Eu2YGe3Si2 (Fdd2)

The starting structure is that of Y3Ge5 (Fdd2), with the Y on one of its sites replaced by Eu, and the Ge on one of its sites replaced by Si.

VASP relaxed the atoms and the lattice in PBE+U, with PBE PAW potentials (Si, Ge_d, Y_sv, Eu), a 520 eV cutoff, Gaussian smearing of 0.1 eV, U = 6 eV on Eu f and 5×5×5 k-points along the computed cell's own vectors. The spins are collinear and spin–orbit coupling is left out, so no moment has an orbital part. An atom's moment is the part within a sphere round it, so the atoms' moments needn't add up to the cell's. In a test, a search of spin orders like the one below ended with antiparallel spins for three in four known antiferromagnets, and with parallel ones for seven in eight ferromagnets.

Computing times, on virtual CPUs of a shared Intel Xeon server
Method | k-points | Work | Runs | Total CPU time
PBE+U (VASP) | 5×5×5 | 1 cell of 16 atoms, relaxed | 7 | 38 h
A total includes any relaxation, mostly from another method's geometry, and further runs for band edges, spin states, other properties or references, whose cells and meshes can differ.

The PBE+U formation energy is against the pure elements, each relaxed by the same method, and has no fitted corrections. In a test on known compounds, such values lay typically 0.05 eV per atom from measured enthalpies, and over 0.18 in one case of ten. It doesn't show whether the crystal is stable against other compounds.

The crystal is orthorhombic (Fdd2). Its 16-atom cell in JSON:
{"lattice_angstrom": [[-6.0437, 0.0, 0.0], [3.0219, 0.0, 6.9196], [3.0219, 9.032, 0.0]], "species": ["Si", "Si", "Si", "Si", "Ge", "Ge", "Ge", "Ge", "Ge", "Ge", "Y", "Y", "Eu", "Eu", "Eu", "Eu"], "fractional": [[0.0138, 0.6894, 0.8324], [0.6756, 0.6894, 0.1676], [0.758, 0.1894, 0.3324], [0.4314, 0.1894, 0.6676], [0.8646, 0.3366, 0.8311], [0.472, 0.3366, 0.1689], [0.048, 0.096, 0.0], [0.298, 0.596, 0.5], [0.2836, 0.8366, 0.6689], [0.553, 0.8366, 0.3311], [0.7567, 0.5133, 0.5], [0.5067, 0.0133, 0.0], [0.8509, 0.0112, 0.6539], [0.1603, 0.0112, 0.3461], [0.0642, 0.5112, 0.1539], [0.4471, 0.5112, 0.8461]]}

Spin moments in μB, in the same order of atoms:
PBE+U: 0.01 0.01 −0.01 −0.01 0.01 0.01 0.00 0.00 −0.01 −0.01 0.00 0.00 6.71 6.71 −6.71 −6.71

Net spin moment of the 16-atom cell: PBE+U gives 0.00 μB
Formation energy: PBE+U gives −0.504 eV/atom
Volume: PBE+U gives 23.61 Å³ per atom

In PBE+U the state given has antiparallel spins that cancel, and no gap or one of under 0.1 eV. Its spins started with sizes of 7 μB on Eu. The crystal was first relaxed from a start with parallel spins, and two other patterns of signs were then tried at that geometry. The lower lay 2 meV per atom of Eu below the first state, so it was relaxed in its turn and is the one given. The first had parallel spins, with a net moment of 28.37 μB for this cell. So small a difference leaves the true order open. The relaxation kept the symmetry of the atoms and their starting spins. Any distortions of under 0.02 Å were then averaged out.